Cubic SrCaAg2 from first principles

The starting structure is a calculated one from the Alexandria database (agm002141835).

Structure relaxed by r2SCAN in our DFT code. Relaxed separately: the hybrid HSE06 (our DFT code) and PBEsol (our DFT code).

Computing times, on virtual CPUs of a shared AMD EPYC server
Method | k-points | One run
r2SCAN (our DFT code) | 9×9×9 | 29 s on 1 CPU
PBEsol (our DFT code) | 9×9×9 | 18 s on 1 CPU
r2SCAN+SOC (our DFT code) | 9×9×9 | 45 s on 1 CPU
HSE06 (our DFT code) | 7×7×7 | 29 s on 4 CPUs
One run is the wall time to compute the 4-atom cell from scratch, at fixed geometry with those k-points, plus any analysis of its bands, orbitals and charges, which differs between methods.

The plasma energy is the unscreened one, from the bands' slopes on the Fermi surface, which was sampled on a fine grid of its own, and not on the k-mesh. It is not the plasmon's energy, which is shifted by transitions between bands. Among metals that have been measured, Drude fits to optical data mostly come within 10% of such values for simple and noble metals. They are up to about 40% lower for transition metals and their compounds, and lower still for strongly correlated ones. The resistivity is only the part that phonons cause in a perfect, ordered crystal, by the Boltzmann equation with harmonic phonons and no thermal expansion. ABINIT's is scaled to our DFT code's PBEsol plasma energy. In tests, half of 74 compounds measured 1.1 to 2 times r2SCAN's value, or 1.2 to 2.1 times PBEsol's, in part from their defects. A quarter measured more, carbides often several times as much, and a few about a third less than was computed. HSE06 tends to make a metal's bands too wide and its moments too large, so a GGA is often nearer to measurement.

The crystal is cubic (Fm-3m). Its primitive cell in extended XYZ format, in Å:
4
Lattice="0 3.8013 3.8013 3.8013 0 3.8013 3.8013 3.8013 0" pbc="T T T"
Ca 3.801 3.801 3.801
Sr 0 0 0
Ag 1.901 1.901 1.901
Ag 5.702 5.702 5.702

Property | r2SCAN | HSE06 | PBEsol
Formation energy (eV/atom) | −0.240 | −0.232 | −0.241
Volume per atom (Å³) | 27.46 | 28.82 | 26.33
Resistivity from phonons at 300 K (mean over directions), in μΩ cm | 15.3 | n/a | 14.3
Drude plasma energy (mean over directions), in eV | 5.70 | n/a | 5.66

It has no band gap in r2SCAN. It has none in HSE06 either.

At 0 K, r2SCAN finds no imaginary vibration in a supercell of 32 atoms.